Monoclinic CaSe3 from first principles

CaSe3 was derived from BaSe3 (Pc) by replacing Ba by Ca.

PBEsol: plane-wave DFT (our DFT code), gave the structure
HSE06: hybrid DFT (our DFT code), relaxed for itself
r2SCANh+SOC: hybrid DFT (our DFT code), relaxed for itself
PET-OMAD-S: machine-learned potential, relaxed for itself

Computing times, on virtual CPUs of a shared AMD EPYC server
Method | k-points | One run
PBEsol (our DFT code) | 7×4×5 | 76 s on 1 CPU
r2SCAN (our DFT code) | 7×4×5 | 78 s on 1 CPU
MS-PBEl (VASP) | 7×4×5 | not given
HSE06 (our DFT code) | 4×2×3 | 2.5 min on 1 CPU
r2SCANh+SOC (our DFT code) | 4×2×3 | 1.9 min on 16 CPUs
PET-OMAD-S | n/a | under 1 s on 1 CPU
One run is the wall time to compute the 8-atom cell from scratch, at fixed geometry with those k-points, plus any analysis of its bands, orbitals and charges, which differs between methods. Semilocal runs correct the energies, forces and stresses of HSE06 (our DFT code) and r2SCANh+SOC (our DFT code) for a coarse k-mesh, and a single run's time leaves them out.

r2SCANh is a global hybrid on r2SCAN. The HSE06 k-mesh is coarse, which can put its gap about 0.1 eV off.

data_CaSe3
_symmetry_space_group_name_H-M 'Pc'
_symmetry_Int_Tables_number 7
_cell_length_a 5.07
_cell_length_b 7.074
_cell_length_c 7.107
_cell_angle_alpha 90
_cell_angle_beta 128.97
_cell_angle_gamma 90
loop_
_atom_site_label
_atom_site_fract_x
_atom_site_fract_y
_atom_site_fract_z
Se1 0.001 0.1982 0.547
Se2 0.4266 0.099 0.5076
Se3 0.6959 0.4088 0.208
Ca1 0.0209 0.2476 0.0028

Ca has 8 Se at 2.94 to 3.20 Å.

At 0 K, PBEsol finds no imaginary vibration at the zone centre, though PET-OMAD-S finds a vibration that is very soft or unstable.

Band gap (eV): PBEsol gives 0.05, HSE06 gives 1.19, r2SCANh+SOC gives 1.16
Formation energy (eV/atom): PBEsol gives −0.930, HSE06 gives −1.003, PET-OMAD-S gives −0.935
Volume per atom (Å³): PBEsol gives 24.77, HSE06 gives 26.35, r2SCANh+SOC gives 26.26, PET-OMAD-S gives 24.68
Bulk modulus (GPa): PBEsol gives 40
Harmonic-mean electron mass (m_e): HSE06 gives 0.310
Harmonic-mean hole mass (m_e): HSE06 gives 0.43
Shear modulus (GPa): PBEsol gives 17
Debye temperature from elasticity (K): PBEsol gives 219
Highest TO phonon at Γ (cm⁻¹): PBEsol gives 246, PET-OMAD-S gives 248